Tetragonal Nd2MnIr4As3 from first principles

Nd2MnIr4As3 was modelled from La2MnIr4As3 (P-4m2) by replacing La by Nd.

We optimised the atoms and lattice with plane-wave PBEsol in our DFT code, keeping the symmetry. We then ran the hybrid HSE06 (our DFT code) on the result.

Computing times, on virtual CPUs of a shared AMD EPYC server
Method | k-points | One run
PBEsol (our DFT code) | 8×8×3 | 3.8 min on 2 CPUs
MGGAC (VASP) | 8×8×3 | not given
HSE06 (our DFT code) | 8×8×3 | 4.7 min on 16 CPUs
PBEsol+DMFT (w2dynamics) | 8×8×4 | not given
One run is the wall time to compute the 10-atom cell from scratch, at fixed geometry with those k-points, plus any analysis of its bands, orbitals and charges, which differs between methods. DMFT's k-points and times are for primitive cells, which can have fewer atoms, and one run covers its bands and all the iterations of its loop.

The formation energy's elemental references include antiferromagnetic fcc Mn. PBEsol: Without U the 4f levels lie too near the Fermi level. HSE06: An open 4f shell can settle in one of several states, which need not be the lowest. HSE06 tends to make a metal's bands too wide and its moments too large, so a GGA is often nearer to measurement. The density of states is a broadened average over interpolated bands, and can be 20% or more from the value at the Fermi level itself. The spins were started parallel, and another order may lie lower.

The crystal is tetragonal (P-4m2). Its primitive cell in POSCAR format:
Nd2MnIr4As3
1.0
4.136 0 0
0 4.136 0
0 0 10.2071
Mn As Nd Ir
1 3 2 4
Direct
0 0 0
0.5 0.5 0
0 0.5 0.6384
0.5 0 0.3616
0 0.5 0.2452
0.5 0 0.7548
0.5 0.5 0.5
0 0 0.5
0 0.5 0.8736
0.5 0 0.1264

Property | PBEsol | HSE06
Formation energy (eV/atom) | −0.651 | n/a
Spin moment per atom (μB) | 0.87 | 1.04
Volume per atom (Å³) | 17.46 | n/a
Density of states at E_F (states/eV per atom) | 1.43 | 0.30

It has no band gap in PBEsol, and the states at the Fermi level are mainly Nd f. It has none in HSE06 either. In VASP, PBEsol gives a density of states at E_F of 2.25 states/eV per atom. PBEsol+SOC in the program VASP disagrees on the density of states at E_F, giving 1.96 states/eV per atom. r2SCAN in our DFT code has no result, as its relaxation didn't settle in 14 steps. Dynamical mean-field theory (PBEsol+DMFT in w2dynamics; U = 6 eV and J = 0.76 eV on Mn d; a static U of 2 eV on As p; no 4f states) describes the paramagnet at 600 K. Such results depend on U and J, and some true Mott insulators stay metals. The paramagnet is a bad metal, in which d electrons of Mn scatter too strongly to form quasiparticles, so it has no mass enhancement. It has unscreened d moments of up to 3.0 μB.

At 0 K, the machine-learned potential SevenNet-l3i5 finds no imaginary vibration in a supercell of 40 atoms.